Orthorhombic HfZrSn2S8 from first principles

This crystal was modelled from ZrSnS4 (I-4m2; itself made from SnO2 by substitution) by replacing 50% of the Zr by Hf in an ordered pattern.

Method
The geometry is from r2SCAN (VASP, 450 eV cutoff) under symmetry constraints. Single-point runs followed with the hybrid HSE06@PBE (GPAW). Values from PBE (GPAW) follow a separate relaxation.

Computing times, on virtual CPUs of a shared server
Method | k-points | One run
r2SCAN (VASP) | 4×4×4 | not given
r2SCAN (GPAW) | 4×4×4 | 7.2 min on 8 CPUs
PBE (GPAW) | 4×4×4 | 3.7 min on 2 CPUs
MS2 (VASP) | 4×4×4 | not given
HSE06@PBE (GPAW) | 2×2×2 | 2.2 min on 2 CPUs
One run is the wall time to compute the 12-atom cell from scratch, at fixed geometry with those k-points, plus any analysis of its bands, orbitals and charges, which differs between methods.

A machine-learned potential finds that this structure, once disturbed, distorts and gains at least 9 meV per atom. The formation energy's elemental references include the S8 molecule.

Properties
Method | Band gap (eV) | Formation energy (eV/atom) | Volume per atom (Å³) | Harmonic-mean electron mass (m_e)
r2SCAN | 1.15 | −0.977 | 25.61 | 0.600
HSE06@PBE | 1.69 | n/a | n/a | n/a
PBE | 0.97 | −0.826 | 26.26 | 0.632

In r2SCAN the gap is nearly direct in this ordered cell; the valence edge is mainly S p; the conduction edge is mainly S p and Sn s.

Stability
At 0 K, the machine-learned potential PET-OMat-S finds it unstable, with imaginary vibration at the zone centre (down to 50i cm⁻¹).

Structure
The crystal is orthorhombic (C222). Its primitive cell in extended XYZ format, in Å:
12
Lattice="-5.0032 5.0032 0 -5.0031 -5.0031 0 2.5016 2.5016 6.1385" pbc="T T T"
S -2.518 2.504 3.618
S -7.489 2.499 3.618
S -5.003 2.502 5.58
S 0 2.502 5.6
S -5.001 4.987 2.521
S -5.006 0.016 2.521
S -5.003 2.502 0.558
S -5.003 -2.502 0.538
Hf -5.003 2.502 3.069
Zr 0 2.502 3.069
Sn -4.998 4.998 0
Sn -5.009 0.006 0